Computed properties of Ti2Hf2VN5 (I4mm)

Ti2Hf2VN5 was modelled from Ti2Nb2VN5 (I4mm; itself made from TiN by substitution) by replacing Nb by Hf.

VASP relaxed the cell in PBEsol, with PBE PAW potentials (N, Ti_sv, V_sv, Hf_pv), a 520 eV cutoff, Gaussian smearing of 0.1 eV. That geometry also served for LAK (VASP). A copy was also relaxed with the machine-learned potential PET-OMat-S.

Computing times, on virtual CPUs of a shared server
Method | k-points | One run
PBEsol (VASP) | 9×9×9 | 6.2 min on 6 CPUs
LAK (VASP) | 9×9×9 | 17 min on 8 CPUs
PET-OMat-S | n/a | under 1 s on 1 CPU
One run is the wall time to compute the 10-atom cell from scratch, at fixed geometry with those k-points, plus any analysis of its bands, orbitals and charges, which differs between methods.

The density of states is a broadened average over interpolated bands, and can be 20% or more from the value at the Fermi level itself. The spins were started parallel, and another order may lie lower. The k-mesh alone can make changes of about 3% in the density of states, so its trend here is hardly resolved.

The crystal is tetragonal, I4mm (No. 107), with a = 3.056 Å, c = 21.654 Å. Its sites are N 2a (0, 0, 0.1015), 2a (0, 0, 0.6980), 2a (0, 0, 0.2981), 2a (0, 0, 0.9005), 2a (0, 0, 0.5018); Ti 2a (0, 0, 0.1937), 2a (0, 0, 0.4000); V 2a (0, 0, 0.6048); Hf 2a (0, 0, 0.0022), 2a (0, 0, 0.7994).

Property | PBEsol | PET-OMat-S | LAK
Formation energy (eV/atom) | −1.774 | −1.620 | n/a
Spin moment per atom (μB) | 0.03 | n/a | 0.18
Volume per atom (Å³) | 10.11 | 10.45 | n/a
Bulk modulus (GPa) | n/a | 254 | n/a
Density of states at E_F (states/eV per atom) | 0.50 | n/a | 0.40

It has no band gap in PBEsol, and the states at the Fermi level are mainly V d and Ti d.

At 0 K, PET-OMat-S finds it unstable, with imaginary vibration in a supercell of 40 atoms (down to 123i cm⁻¹).